Relaxed structures: PdNb2S3Se3

Biaxial strain was applied to a sheet of PdNb2S3Se3 in its plane. Positive strain is tensile. Only the atoms relaxed in the strained cells.

A sheet of PdNb2S3Se3, +1.2% biaxial strain in its plane, relaxed in r2SCAN (VASP):
9
Lattice="-9.5981 0.0095 0 0.5914 -3.3266 0 0 0 16.5588" pbc="T T F"
S -7.488 -3.047 6.553
Se -4.507 -2.517 6.81
Se -1.951 -0.347 6.835
Nb -6.532 -1.161 7.849
Pd -0.001 0 8.296
Nb -2.501 -2.161 8.667
S -4.47 -0.795 9.422
Se -7.007 -2.962 9.717
S -1.569 -0.279 10.012

A sheet of PdNb2S3Se3, +1.2% biaxial strain in its plane, relaxed in PBEsol (VASP):
9
Lattice="-9.4221 0.0107 0 0.581 -3.2681 0 0 0 16.5588" pbc="T T F"
S -7.361 -2.994 6.532
Se -4.415 -2.471 6.827
Se -1.924 -0.342 6.813
Nb -6.441 -1.145 7.862
Pd -0.001 0 8.296
Nb -2.426 -2.117 8.661
S -4.394 -0.781 9.397
Se -6.876 -2.908 9.739
S -1.526 -0.271 10.033

A sheet of PdNb2S3Se3, +2.4% biaxial strain in its plane, relaxed in r2SCAN (VASP):
9
Lattice="-9.7119 0.0097 0 0.5984 -3.366 0 0 0 16.5588" pbc="T T F"
S -7.561 -3.08 6.574
Se -4.573 -2.549 6.825
Se -1.973 -0.351 6.843
Nb -6.601 -1.173 7.853
Pd -0.001 0 8.293
Nb -2.54 -2.188 8.663
S -4.512 -0.802 9.413
Se -7.095 -2.997 9.708
S -1.598 -0.284 9.988

A sheet of PdNb2S3Se3, +2.4% biaxial strain in its plane, relaxed in PBEsol (VASP):
9
Lattice="-9.5338 0.0108 0 0.5879 -3.3069 0 0 0 16.5588" pbc="T T F"
S -7.433 -3.027 6.556
Se -4.479 -2.502 6.842
Se -1.944 -0.346 6.822
Nb -6.508 -1.157 7.868
Pd -0.002 0 8.293
Nb -2.464 -2.144 8.655
S -4.434 -0.788 9.387
Se -6.965 -2.944 9.729
S -1.556 -0.277 10.007

A sheet of PdNb2S3Se3, +4.8% biaxial strain in its plane, relaxed in r2SCAN (VASP):
9
Lattice="-9.9395 0.0099 0 0.6124 -3.4449 0 0 0 16.5588" pbc="T T F"
S -7.71 -3.148 6.612
Se -4.707 -2.614 6.858
Se -2.019 -0.359 6.86
Nb -6.739 -1.198 7.862
Pd -0.001 0 8.287
Nb -2.618 -2.242 8.655
S -4.593 -0.817 9.393
Se -7.267 -3.069 9.691
S -1.656 -0.294 9.942

A sheet of PdNb2S3Se3, +4.8% biaxial strain in its plane, relaxed in PBEsol (VASP):
9
Lattice="-9.7573 0.0111 0 0.6017 -3.3844 0 0 0 16.5588" pbc="T T F"
S -7.574 -3.092 6.603
Se -1.979 -0.352 6.835
Se -4.611 -2.565 6.875
Nb -6.644 -1.181 7.883
Pd -0.002 0 8.288
Nb -2.538 -2.197 8.64
S -4.511 -0.802 9.365
Se -7.144 -3.016 9.716
S -1.618 -0.288 9.955
